Computed properties of CaSiTeO6 (P-6c2)

CaSiTeO6 was derived from BaGeTeO6 (P-6c2) by replacing Ge by Si, then replacing Ba by Ca.

We optimised the atoms and lattice with plane-wave r2SCAN in our DFT code, keeping the symmetry. We then ran the hybrid HSE06 (our DFT code) on the result. For comparison we relaxed it with PBEsol (our DFT code) and the machine-learned potential MACE-MPA-0.

Computing times, on virtual CPUs of a shared AMD EPYC server
Method | k-points | One run
r2SCAN (our DFT code) | 5×5×2 | 47 s on 1 CPU
PBEsol (our DFT code) | 5×5×2 | 27 s on 1 CPU
r2SCAN+D3(BJ)-ATM (our DFT code) | 5×5×2 | 20 s on 1 CPU
mBEEF (VASP) | 5×5×2 | not given
HSE06 (our DFT code) | 3×3×1 | 27 s on 1 CPU
DD-r2SCANH (our DFT code) | 3×3×1 | 49 s on 1 CPU
HSE06+BSE (VASP) | 5×5×2 | not given
MACE-MPA-0 | n/a | under 1 s on 1 CPU
One run is the wall time to compute the 18-atom cell from scratch, at fixed geometry with those k-points, plus any analysis of its bands, orbitals and charges, which differs between methods. One run of DD-r2SCANH (our DFT code) leaves out the run for its permittivity. The time of a method with +BSE in its name includes its semilocal bands and screening, but not the run whose gap it borrows.

Spin-orbit coupling is left out of the properties listed below, though the crystal holds Te.

data_CaSiTeO6
_symmetry_space_group_name_H-M 'P-6c2'
_symmetry_Int_Tables_number 188
_cell_length_a 4.909
_cell_length_b 4.909
_cell_length_c 10.276
_cell_angle_alpha 90
_cell_angle_beta 90
_cell_angle_gamma 120
loop_
_atom_site_label
_atom_site_fract_x
_atom_site_fract_y
_atom_site_fract_z
O1 0.019 0.384 0.1005
Si1 0.3333 0.6667 0
Te1 0.6667 0.3333 0
Ca1 0 0 0.25

Ca has 6 O at 2.40 Å; Si has 6 O at 1.80 Å; Te has 6 O at 1.92 Å.

At 0 K, r2SCAN finds no imaginary vibration at the zone centre.

Property | r2SCAN | HSE06 | PBEsol | MACE-MPA-0
Band gap (eV) | 4.20 | 5.36 | 3.33 | n/a
Formation energy (eV/atom) | −2.299 | n/a | −2.206 | −2.293
Volume per atom (Å³) | 11.91 | n/a | 11.93 | 12.44
Mean static permittivity | 8.7 | n/a | 9.4 | n/a
Bulk modulus (GPa) | n/a | n/a | 123 | 115
Harmonic-mean electron mass (m_e) | 0.578 | n/a | 0.562 | n/a

In r2SCAN the gap is indirect; the valence edge is mainly O p; the conduction edge is mainly O p and Te s. The hybrid DD-r2SCANH in our DFT code disagrees on the band gap, giving 7.13 eV. Excitons were added by the Bethe-Salpeter equation (HSE06+BSE, in VASP), on PBEsol bands moved rigidly to the gap of HSE06. In tests, such excitons' binding energies lay up to 35% above those of published calculations. The ions are held still. In a polar crystal their screening weakens the real binding, at times severalfold if it is well under 1 eV. The equation's k-mesh and limited bands can put its refractive index 5% off, or 10% near the absorption edge. HSE06's gap is often 1 to 3 eV too narrow in a wide-gap crystal, and about 1 eV in a thin film, which puts the excitons too low by as much, and an index up to 15% too high. In HSE06+BSE, the lowest direct exciton's binding energy is 1.20 eV, the lowest bright exciton's energy is 4.75 eV and the mean refractive index at 589 nm is 1.89. The binding energy counts from the smallest direct gap, and that exciton is dark or weak.